Relaxed structures: KAuI4

Films of KAuI4 with (001) faces were cut to different thicknesses. Each has the bulk's composition, and bare surfaces. The in-plane lattice was held at the bulk's, and all atoms relaxed.

KAuI4 (P21/c), relaxed in HSE06:
{"group": "P2_1/c", "cell": {"a": 10.243, "b": 7.19, "c": 14.314, "beta": 102.03}, "sites": [["Au", "2a", 0, 0, 0], ["Au", "2b", 0.5, 0, 0], ["I", "4e", 0.084, 0.5653, 0.6845], ["I", "4e", 0.1363, 0.7083, 0.9606], ["I", "4e", 0.3518, 0.2231, 0.4158], ["I", "4e", 0.4971, 0.1491, 0.1679], ["K", "4e", 0.2053, 0.06, 0.6882]]}

The (001) surface of KAuI4 (P21/c), 6.8 Å film, relaxed in HSE06:
12
Lattice="10.2502 0 0 0 7.1837 0 0 0 18.1746" pbc="T T F"
I 3.359 2.294 6.786
I 7.201 4.213 6.932
K 6.056 0.284 7.706
I 9.498 1.494 7.784
I 2.713 5.742 7.751
Au 3.454 3.592 9.087
Au 8.579 3.592 9.087
I 4.195 1.442 10.424
I 7.66 5.69 10.391
K 0.852 6.9 10.469
I 9.957 2.97 11.242
I 3.549 4.89 11.389

The (001) surface of KAuI4 (P21/c), 6.8 Å film, relaxed in PBEsol:
12
Lattice="9.8328 0 0 0 6.8685 0 0 0 18.1746" pbc="T T F"
I 3.095 2.197 6.759
I 6.642 3.833 7.035
K 5.845 0.311 7.614
I 9.228 1.362 7.808
I 2.569 5.612 7.768
Au 3.313 3.434 9.087
Au 8.23 3.434 9.087
I 4.058 1.257 10.406
I 7.232 5.506 10.367
K 0.781 6.557 10.56
I 9.818 3.036 11.14
I 3.531 4.672 11.416

The (001) surface of KAuI4 (P21/c), 6.8 Å film, relaxed in r2SCAN:
12
Lattice="9.9812 0 0 0 7.0603 0 0 0 18.1746" pbc="T T F"
I 3.246 2.287 6.735
I 6.984 4.069 6.889
K 5.962 0.323 7.562
I 9.38 1.429 7.838
I 2.527 5.695 7.797
Au 3.363 3.53 9.087
Au 8.354 3.53 9.087
I 7.328 5.631 10.337
I 4.2 1.365 10.378
K 0.765 6.737 10.613
I 9.724 2.992 11.285
I 3.481 4.774 11.439

The (001) surface of KAuI4 (P21/c), 13.5 Å film, relaxed in HSE06:
24
Lattice="10.2502 0 0 0 7.1837 0 0 0 24.9421" pbc="T T F"
I 3.828 2.667 6.374
I 8.179 3.981 6.477
K 6.671 0.642 7.042
I 2.191 5.714 7.629
I 10.059 1.391 8.456
Au 3.398 3.676 8.771
Au 8.57 3.494 9.044
I 7.054 5.567 9.702
I 4.683 1.655 9.912
I 2.901 4.697 11.156
I 8.884 2.966 11.61
K 10.072 6.652 11.697
K 5.415 3.06 13.245
I 6.603 6.558 13.332
I 2.336 1.105 13.787
I 0.554 5.247 15.03
I 8.433 1.975 15.24
Au 6.917 7.085 15.899
Au 1.839 0.084 16.171
I 5.428 4.983 16.486
I 3.047 2.123 17.314
K 8.816 4.234 17.9
I 7.308 0.389 18.465
I 1.41 6.259 18.568

The (001) surface of KAuI4 (P21/c), 13.5 Å film, relaxed in PBEsol:
24
Lattice="9.8328 0 0 0 6.8685 0 0 0 24.9421" pbc="T T F"
I 3.704 2.598 6.495
I 8.014 3.831 6.597
K 6.561 0.626 7.145
I 2.073 5.608 7.734
I 0.08 1.257 8.681
Au 3.232 3.541 8.904
Au 8.299 3.329 9.175
I 6.604 5.323 9.773
I 4.459 1.471 10.014
I 2.738 4.528 11.292
I 8.541 2.798 11.745
K 9.576 6.301 11.739
K 5.28 2.866 13.203
I 6.316 6.233 13.197
I 2.286 1.094 13.65
I 0.565 4.906 14.928
I 8.253 1.888 15.169
Au 6.558 6.763 15.767
Au 1.792 0.107 16.038
I 4.944 4.692 16.261
I 2.95 2.174 17.209
K 8.296 4.06 17.797
I 6.842 0.397 18.346
I 1.32 6.033 18.447

The (001) surface of KAuI4 (P21/c), 13.5 Å film, relaxed in r2SCAN:
24
Lattice="9.9812 0 0 0 7.0603 0 0 0 24.9421" pbc="T T F"
I 3.733 2.606 6.388
I 8.073 3.93 6.482
K 6.618 0.631 7.037
I 2.124 5.684 7.635
I 9.971 1.34 8.548
Au 3.296 3.615 8.801
Au 8.398 3.434 9.076
I 6.766 5.474 9.689
I 4.569 1.568 9.947
I 2.79 4.636 11.2
I 8.669 2.92 11.666
K 9.748 6.524 11.71
K 5.333 2.994 13.232
I 6.411 6.45 13.276
I 2.31 1.105 13.742
I 0.531 5.098 14.996
I 8.315 1.943 15.253
Au 6.683 6.965 15.866
Au 1.803 0.084 16.141
I 5.11 4.87 16.395
I 2.976 2.154 17.307
K 8.463 4.161 17.905
I 7.008 0.4 18.46
I 1.367 6.136 18.554

The (001) surface of KAuI4 (P21/c), 20.3 Å film, relaxed in HSE06:
36
Lattice="10.2502 0 0 0 7.1837 0 0 0 31.7096" pbc="T T F"
I 3.767 2.639 6.25
I 8.053 4.046 6.396
K 6.602 0.612 6.919
I 2.116 5.675 7.553
I 9.955 1.435 8.295
Au 3.356 3.638 8.659
Au 8.486 3.529 8.948
I 6.984 5.595 9.643
I 4.685 1.641 9.788
I 2.835 4.612 11.054
I 8.873 3.001 11.506
K 10.108 6.704 11.45
K 5.485 3.151 13.113
I 6.718 6.678 13.269
I 2.359 1.13 13.54
I 0.676 5.148 14.596
I 8.438 2.097 15.346
Au 1.783 0 15.855
Au 6.908 0 15.855
I 5.379 5.087 16.364
I 2.89 2.036 17.114
I 1.207 6.054 18.169
I 7.099 0.505 18.441
K 8.332 4.033 18.596
I 4.943 4.183 20.204
K 3.708 0.48 20.26
I 0.731 2.572 20.656
I 9.131 5.543 21.922
I 6.832 1.588 22.066
Au 5.331 3.654 22.761
Au 0.211 3.545 23.051
I 3.862 5.749 23.415
I 1.451 1.509 24.157
K 7.215 6.572 24.791
I 5.763 3.138 25.313
I 10.049 4.545 25.459

The (001) surface of KAuI4 (P21/c), 20.3 Å film, relaxed in PBEsol:
36
Lattice="9.8328 0 0 0 6.8685 0 0 0 31.7096" pbc="T T F"
I 3.71 2.616 6.464
I 7.948 3.897 6.627
K 6.542 0.625 7.119
I 2.055 5.614 7.786
I 0.02 1.322 8.66
Au 3.221 3.519 8.894
Au 8.224 3.371 9.198
I 6.536 5.365 9.805
I 4.55 1.506 9.991
I 2.574 4.344 11.311
K 9.552 6.362 11.625
I 8.476 2.845 11.768
K 5.251 2.971 13.244
I 6.367 6.343 13.271
I 2.218 1.194 13.554
I 0.823 4.756 14.543
I 8.249 2.034 15.322
Au 1.71 0 15.855
Au 6.627 0 15.855
I 5.005 4.835 16.388
I 2.597 2.112 17.166
I 1.203 5.674 18.156
I 6.887 0.525 18.439
K 8.002 3.898 18.465
I 4.778 4.023 19.942
K 3.701 0.507 20.085
I 0.847 2.524 20.399
I 8.704 5.363 21.719
I 6.717 1.504 21.904
Au 5.03 3.497 22.512
Au 0.199 3.35 22.816
I 3.401 5.546 23.05
I 1.366 1.254 23.923
K 6.712 6.243 24.591
I 5.305 2.971 25.082
I 9.544 4.253 25.245

The (001) surface of KAuI4 (P21/c), 20.3 Å film, relaxed in r2SCAN:
36
Lattice="9.9812 0 0 0 7.0603 0 0 0 31.7096" pbc="T T F"
I 3.726 2.607 6.271
I 8.018 3.98 6.415
K 6.596 0.629 6.94
I 2.122 5.695 7.537
I 9.937 1.389 8.427
Au 3.297 3.619 8.688
Au 8.359 3.467 9
I 6.733 5.502 9.632
I 4.596 1.595 9.842
I 2.753 4.606 11.089
K 9.749 6.558 11.501
I 8.662 2.951 11.588
K 5.347 3.089 13.159
I 6.493 6.573 13.25
I 2.312 1.109 13.511
I 0.625 4.999 14.606
I 8.327 2.079 15.358
Au 1.736 0 15.855
Au 6.727 0 15.855
I 5.127 4.981 16.351
I 2.847 2.061 17.103
I 1.16 5.951 18.199
I 6.961 0.487 18.46
K 8.106 3.972 18.551
I 4.792 4.109 20.122
K 3.704 0.502 20.208
I 0.72 2.454 20.62
I 8.858 5.465 21.867
I 6.721 1.559 22.078
Au 5.095 3.593 22.71
Au 0.175 3.441 23.022
I 3.517 5.671 23.283
I 1.351 1.366 24.173
K 6.858 6.431 24.77
I 5.436 3.08 25.295
I 9.728 4.453 25.438
